Relaxed structures: Mg3YNi8

In Mg3YNi8, one Mg atom in 12 (next to 4 Mg and 12 Ni) was replaced by Ca or Cd. All runs used one cell of 48 atoms, in which the atoms and the lattice relaxed.

Mg3YNi8 (R3m), relaxed in r2SCAN:
{"group": "R3m", "cell": {"a": 4.83, "c": 23.834}, "sites": [["Mg", "3a", 0, 0, 0.128], ["Mg", "3a", 0, 0, 0.4973], ["Mg", "3a", 0, 0, 0.6176], ["Ni", "3a", 0, 0, 0.3111], ["Ni", "3a", 0, 0, 0.8118], ["Ni", "9b", 0.0004, 0.5002, 0.0636], ["Ni", "9b", 0.1682, 0.3363, 0.8936], ["Y", "3a", 0, 0, 0]]}

Mg3YNi8 (R3m), relaxed in PBEsol:
{"group": "R3m", "cell": {"a": 4.816, "c": 23.721}, "sites": [["Mg", "3a", 0, 0, 0.3817], ["Mg", "3a", 0, 0, 0.5025], ["Mg", "3a", 0, 0, 0.8722], ["Ni", "3a", 0, 0, 0.1882], ["Ni", "3a", 0, 0, 0.6888], ["Ni", "9b", 0.0025, 0.5013, 0.4396], ["Ni", "9b", 0.1668, 0.3337, 0.2701], ["Y", "3a", 0, 0, 0]]}

Mg3YNi8 (R3m), relaxed in r2SCAN+rVV10:
{"group": "R3m", "cell": {"a": 4.815, "c": 23.753}, "sites": [["Mg", "3a", 0, 0, 0.3823], ["Mg", "3a", 0, 0, 0.5026], ["Mg", "3a", 0, 0, 0.872], ["Ni", "3a", 0, 0, 0.1882], ["Ni", "3a", 0, 0, 0.6889], ["Ni", "9b", 0.003, 0.5015, 0.4398], ["Ni", "9b", 0.1669, 0.3337, 0.2697], ["Y", "3a", 0, 0, 0]]}

Ca substituting for Mg (next to 4 Mg and 12 Ni) in Mg3YNi8 (R3m), 1 in 12, relaxed in r2SCAN:
{"group": "R3m", "cell": {"a": 9.703, "c": 23.871}, "sites": [["Ca", "3a", 0, 0, 0.5023], ["Mg", "3a", 0, 0, 0.3785], ["Mg", "3a", 0, 0, 0.8722], ["Mg", "9b", 0.0012, 0.5006, 0.5025], ["Mg", "9b", 0.0084, 0.5042, 0.8725], ["Mg", "9b", 0.1669, 0.3337, 0.7153], ["Ni", "3a", 0, 0, 0.1882], ["Ni", "3a", 0, 0, 0.6894], ["Ni", "9b", 0.0001, 0.5001, 0.6889], ["Ni", "9b", 0.0838, 0.1677, 0.1062], ["Ni", "9b", 0.0845, 0.169, 0.6054], ["Ni", "9b", 0.1646, 0.0823, 0.7731], ["Ni", "9b", 0.1666, 0.0833, 0.2699], ["Ni", "9b", 0.1693, 0.3387, 0.5217], ["Ni", "18c", 0.0004, 0.2501, 0.9365], ["Ni", "18c", 0.0798, 0.4119, 0.1056], ["Y", "3a", 0, 0, 0.9999], ["Y", "9b", 0.167, 0.3339, 0.3334]]}

Ca substituting for Mg (next to 4 Mg and 12 Ni) in Mg3YNi8 (R3m), 1 in 12, relaxed in PBEsol:
{"group": "R3m", "cell": {"a": 9.668, "c": 23.761}, "sites": [["Ca", "3a", 0, 0, 0.4978], ["Mg", "3a", 0, 0, 0.1275], ["Mg", "3a", 0, 0, 0.6215], ["Mg", "9b", 0.0004, 0.5002, 0.6187], ["Mg", "9b", 0.1672, 0.3343, 0.831], ["Mg", "9b", 0.1703, 0.3405, 0.4606], ["Ni", "3a", 0, 0, 0.3107], ["Ni", "3a", 0, 0, 0.8118], ["Ni", "9b", 0.0049, 0.5024, 0.8116], ["Ni", "9b", 0.0824, 0.1649, 0.227], ["Ni", "9b", 0.0833, 0.1667, 0.7298], ["Ni", "9b", 0.1667, 0.3335, 0.6446], ["Ni", "9b", 0.1675, 0.0837, 0.8939], ["Ni", "9b", 0.1687, 0.0843, 0.3945], ["Ni", "18c", 0.0009, 0.2542, 0.5612], ["Ni", "18c", 0.0837, 0.4166, 0.7298], ["Y", "3a", 0, 0, 0], ["Y", "9b", 0.0005, 0.5002, 0.9998]]}

Ca substituting for Mg (next to 4 Mg and 12 Ni) in Mg3YNi8 (R3m), 1 in 12, relaxed in r2SCAN+rVV10:
{"group": "R3m", "cell": {"a": 9.671, "c": 23.79}, "sites": [["Ca", "3a", 0, 0, 0.5022], ["Mg", "3a", 0, 0, 0.3785], ["Mg", "3a", 0, 0, 0.8723], ["Mg", "9b", 0.0011, 0.5005, 0.5024], ["Mg", "9b", 0.0081, 0.504, 0.8725], ["Mg", "9b", 0.1669, 0.3337, 0.7152], ["Ni", "3a", 0, 0, 0.1882], ["Ni", "3a", 0, 0, 0.6894], ["Ni", "9b", 0.0001, 0.5001, 0.6889], ["Ni", "9b", 0.0838, 0.1677, 0.1063], ["Ni", "9b", 0.0845, 0.1689, 0.6054], ["Ni", "9b", 0.1646, 0.0823, 0.7731], ["Ni", "9b", 0.1666, 0.0833, 0.2699], ["Ni", "9b", 0.1693, 0.3386, 0.5218], ["Ni", "18c", 0.0004, 0.2501, 0.9365], ["Ni", "18c", 0.0799, 0.412, 0.1056], ["Y", "3a", 0, 0, 0], ["Y", "9b", 0.1669, 0.3339, 0.3335]]}

Cd substituting for Mg (next to 4 Mg and 12 Ni) in Mg3YNi8 (R3m), 1 in 12, relaxed in r2SCAN:
{"group": "R3m", "cell": {"a": 9.665, "c": 23.862}, "sites": [["Cd", "3a", 0, 0, 0.4974], ["Mg", "3a", 0, 0, 0.1281], ["Mg", "3a", 0, 0, 0.6168], ["Mg", "9b", 0.0009, 0.5004, 0.1282], ["Mg", "9b", 0.1667, 0.3334, 0.8307], ["Mg", "9b", 0.1668, 0.3337, 0.9509], ["Ni", "3a", 0, 0, 0.3109], ["Ni", "3a", 0, 0, 0.8119], ["Ni", "9b", 0.0014, 0.5007, 0.8118], ["Ni", "9b", 0.0824, 0.1648, 0.227], ["Ni", "9b", 0.0835, 0.1669, 0.7304], ["Ni", "9b", 0.1667, 0.3334, 0.6446], ["Ni", "9b", 0.1671, 0.0836, 0.3964], ["Ni", "9b", 0.1678, 0.0839, 0.8937], ["Ni", "18c", 0.0014, 0.2518, 0.5605], ["Ni", "18c", 0.0837, 0.4165, 0.7302], ["Y", "3a", 0, 0, 0], ["Y", "9b", 0.1669, 0.3337, 0.3333]]}

Cd substituting for Mg (next to 4 Mg and 12 Ni) in Mg3YNi8 (R3m), 1 in 12, relaxed in PBEsol:
{"group": "R3m", "cell": {"a": 9.635, "c": 23.744}, "sites": [["Cd", "3a", 0, 0, 0.4976], ["Mg", "3a", 0, 0, 0.1279], ["Mg", "3a", 0, 0, 0.6174], ["Mg", "9b", 0, 0.5, 0.4975], ["Mg", "9b", 0.0013, 0.5006, 0.1279], ["Mg", "9b", 0.1668, 0.3337, 0.9516], ["Ni", "3a", 0, 0, 0.3111], ["Ni", "3a", 0, 0, 0.8118], ["Ni", "9b", 0.0011, 0.5006, 0.8117], ["Ni", "9b", 0.0825, 0.1651, 0.2271], ["Ni", "9b", 0.0835, 0.1669, 0.73], ["Ni", "9b", 0.1667, 0.3334, 0.6446], ["Ni", "9b", 0.167, 0.0835, 0.3962], ["Ni", "9b", 0.1676, 0.0838, 0.8938], ["Ni", "18c", 0.0012, 0.2514, 0.5606], ["Ni", "18c", 0.0837, 0.4166, 0.7299], ["Y", "3a", 0, 0, 0], ["Y", "9b", 0.1668, 0.3337, 0.3333]]}

Cd substituting for Mg (next to 4 Mg and 12 Ni) in Mg3YNi8 (R3m), 1 in 12, relaxed in r2SCAN+rVV10:
{"group": "R3m", "cell": {"a": 9.634, "c": 23.778}, "sites": [["Cd", "3a", 0, 0, 0.4975], ["Mg", "3a", 0, 0, 0.1281], ["Mg", "3a", 0, 0, 0.617], ["Mg", "9b", 0.0009, 0.5004, 0.1281], ["Mg", "9b", 0.1667, 0.3333, 0.8308], ["Mg", "9b", 0.1668, 0.3337, 0.9511], ["Ni", "3a", 0, 0, 0.3109], ["Ni", "3a", 0, 0, 0.8119], ["Ni", "9b", 0.0013, 0.5007, 0.8117], ["Ni", "9b", 0.0824, 0.1649, 0.227], ["Ni", "9b", 0.0835, 0.1669, 0.7304], ["Ni", "9b", 0.1667, 0.3334, 0.6446], ["Ni", "9b", 0.1671, 0.0835, 0.3964], ["Ni", "9b", 0.1678, 0.0839, 0.8936], ["Ni", "18c", 0.0014, 0.2517, 0.5605], ["Ni", "18c", 0.0837, 0.4165, 0.7302], ["Y", "3a", 0, 0, 0], ["Y", "9b", 0.1668, 0.3337, 0.3333]]}
